Tetragonal Sr2Zn4GeSi3 from first principles

The starting structure is a calculated one from the Alexandria database (agm004508151).

r2SCAN: meta-GGA DFT (VASP), gave the structure
PBEsol: plane-wave DFT (VASP), relaxed for itself
PET-MAD-S 1.6: machine-learned potential, relaxed for itself
OFR2: meta-GGA DFT (VASP), relaxed for itself

Computing times, on virtual CPUs of a shared Intel Xeon server
Method | k-points | One run
r2SCAN (VASP) | 8×8×3 | not given
r2SCAN (GPAW) | 8×8×3 | 2.6 min on 8 CPUs
PBEsol (VASP) | 8×8×3 | not given
rSCAN (GPAW) | 8×8×3 | 7.7 min on 2 CPUs
OFR2 (VASP) | 8×8×3 | not given
HSE06 (VASP) | 8×8×4 | not given
sX-LDA (VASP) | 8×8×4 | not given
PET-MAD-S 1.6 | n/a | under 1 s on 1 CPU
One run is the wall time to compute the 10-atom cell from scratch, at fixed geometry with those k-points, plus any analysis of its bands, orbitals and charges, which differs between methods. HSE06 (VASP) takes its exact exchange from every second k-point along each axis. sX-LDA (VASP) takes its exact exchange from every second k-point along each axis.

OFR2 is an orbital-free form of r2SCAN, made for metals, which takes the density's Laplacian in place of the kinetic energy density. The density of states is a broadened average over interpolated bands, and can be 20% or more from the value at the Fermi level itself.

data_Sr2Zn4GeSi3
_symmetry_space_group_name_H-M 'P-4m2'
_symmetry_Int_Tables_number 115
_cell_length_a 4.3
_cell_length_b 4.3
_cell_length_c 10.495
_cell_angle_alpha 90
_cell_angle_beta 90
_cell_angle_gamma 90
loop_
_atom_site_label
_atom_site_fract_x
_atom_site_fract_y
_atom_site_fract_z
Si1 0 0 0.5
Si2 0.5 0 0.1322
Zn1 0 0 0
Zn2 0.5 0.5 0
Zn3 0.5 0 0.365
Ge1 0.5 0.5 0.5
Sr1 0 0.5 0.2476

Formation energy (eV/atom): r2SCAN gives −0.343, PBEsol gives −0.344, PET-MAD-S 1.6 gives −0.359
Volume per atom (Å³): r2SCAN gives 19.41, PBEsol gives 18.94, PET-MAD-S 1.6 gives 19.32, OFR2 gives 19.01
Bulk modulus (GPa): PET-MAD-S 1.6 gives 64
Density of states at E_F (states/eV per atom): r2SCAN gives 0.19, PBEsol gives 0.19, OFR2 gives 0.19

It has no band gap in r2SCAN. It has none in HSE06 or sX-LDA either.

At 0 K, PET-MAD-S 1.6 finds no imaginary vibration in a supercell of 40 atoms.